Relaxed structures: MgRuRhSi

In MgRuRhSi, every Rh atom was replaced by Co, Cu or Ag. Each began in the structure of MgRuRhSi, and the atoms and the lattice relaxed within its symmetry.

MgRuRhSi (F-43m), relaxed in AM05 (Quantum ESPRESSO):
{"group": "F-43m", "cell": {"a": 5.923}, "sites": [["Mg", "4a", 0, 0, 0], ["Rh", "4d", 0.25, 0.25, 0.75], ["Ru", "4c", 0.25, 0.25, 0.25], ["Si", "4b", 0, 0, 0.5]]}

MgRuRhSi (F-43m), relaxed in SCAN (VASP):
{"group": "F-43m", "cell": {"a": 5.904}, "sites": [["Mg", "4a", 0, 0, 0], ["Rh", "4d", 0.25, 0.25, 0.75], ["Ru", "4c", 0.25, 0.25, 0.25], ["Si", "4b", 0, 0, 0.5]]}

MgRuCoSi (F-43m), relaxed in AM05 (Quantum ESPRESSO):
{"group": "F-43m", "cell": {"a": 5.79}, "sites": [["Co", "4d", 0.25, 0.25, 0.75], ["Mg", "4a", 0, 0, 0], ["Ru", "4c", 0.25, 0.25, 0.25], ["Si", "4b", 0, 0, 0.5]]}

MgRuCoSi (F-43m), relaxed in SCAN (VASP):
{"group": "F-43m", "cell": {"a": 5.776}, "sites": [["Co", "4d", 0.25, 0.25, 0.75], ["Mg", "4a", 0, 0, 0], ["Ru", "4c", 0.25, 0.25, 0.25], ["Si", "4b", 0, 0, 0.5]]}

MgRuCuSi (F-43m), relaxed in PBEsol (our DFT code):
{"group": "F-43m", "cell": {"a": 5.924}, "sites": [["Cu", "4d", 0.25, 0.25, 0.75], ["Mg", "4a", 0, 0, 0], ["Ru", "4c", 0.25, 0.25, 0.25], ["Si", "4b", 0, 0, 0.5]]}

MgRuCuSi (F-43m), relaxed in AM05 (Quantum ESPRESSO):
{"group": "F-43m", "cell": {"a": 5.914}, "sites": [["Cu", "4d", 0.25, 0.25, 0.75], ["Mg", "4a", 0, 0, 0], ["Ru", "4c", 0.25, 0.25, 0.25], ["Si", "4b", 0, 0, 0.5]]}

MgRuCuSi (F-43m), relaxed in SCAN (VASP):
{"group": "F-43m", "cell": {"a": 5.897}, "sites": [["Cu", "4d", 0.25, 0.25, 0.75], ["Mg", "4a", 0, 0, 0], ["Ru", "4c", 0.25, 0.25, 0.25], ["Si", "4b", 0, 0, 0.5]]}

MgRuAgSi (F-43m), relaxed in PBEsol (our DFT code):
{"group": "F-43m", "cell": {"a": 6.119}, "sites": [["Ag", "4d", 0.25, 0.25, 0.75], ["Mg", "4a", 0, 0, 0], ["Ru", "4c", 0.25, 0.25, 0.25], ["Si", "4b", 0, 0, 0.5]]}

MgRuAgSi (F-43m), relaxed in AM05 (Quantum ESPRESSO):
{"group": "F-43m", "cell": {"a": 6.111}, "sites": [["Ag", "4d", 0.25, 0.25, 0.75], ["Mg", "4a", 0, 0, 0], ["Ru", "4c", 0.25, 0.25, 0.25], ["Si", "4b", 0, 0, 0.5]]}

MgRuAgSi (F-43m), relaxed in SCAN (VASP):
{"group": "F-43m", "cell": {"a": 6.099}, "sites": [["Ag", "4d", 0.25, 0.25, 0.75], ["Mg", "4a", 0, 0, 0], ["Ru", "4c", 0.25, 0.25, 0.25], ["Si", "4b", 0, 0, 0.5]]}

MgRuCoSi (F-43m), held on the lattice of MgRuRhSi, spin-polarized, relaxed in r2SCAN (our DFT code):
{"group": "F-43m", "cell": {"a": 5.941}, "sites": [["Co", "4d", 0.25, 0.25, 0.75], ["Mg", "4a", 0, 0, 0], ["Ru", "4c", 0.25, 0.25, 0.25], ["Si", "4b", 0, 0, 0.5]]}

MgRuCoSi (F-43m), held on the lattice of MgRuRhSi, spin-polarized, relaxed in PBEsol (our DFT code):
{"group": "F-43m", "cell": {"a": 5.929}, "sites": [["Co", "4d", 0.25, 0.25, 0.75], ["Mg", "4a", 0, 0, 0], ["Ru", "4c", 0.25, 0.25, 0.25], ["Si", "4b", 0, 0, 0.5]]}

MgRuCoSi (F-43m), held on the lattice of MgRuRhSi, spin-polarized, relaxed in AM05 (Quantum ESPRESSO):
{"group": "F-43m", "cell": {"a": 5.923}, "sites": [["Co", "4d", 0.25, 0.25, 0.75], ["Mg", "4a", 0, 0, 0], ["Ru", "4c", 0.25, 0.25, 0.25], ["Si", "4b", 0, 0, 0.5]]}

MgRuCoSi (F-43m), held on the lattice of MgRuRhSi, spin-polarized, relaxed in SCAN (VASP):
{"group": "F-43m", "cell": {"a": 5.904}, "sites": [["Co", "4d", 0.25, 0.25, 0.75], ["Mg", "4a", 0, 0, 0], ["Ru", "4c", 0.25, 0.25, 0.25], ["Si", "4b", 0, 0, 0.5]]}
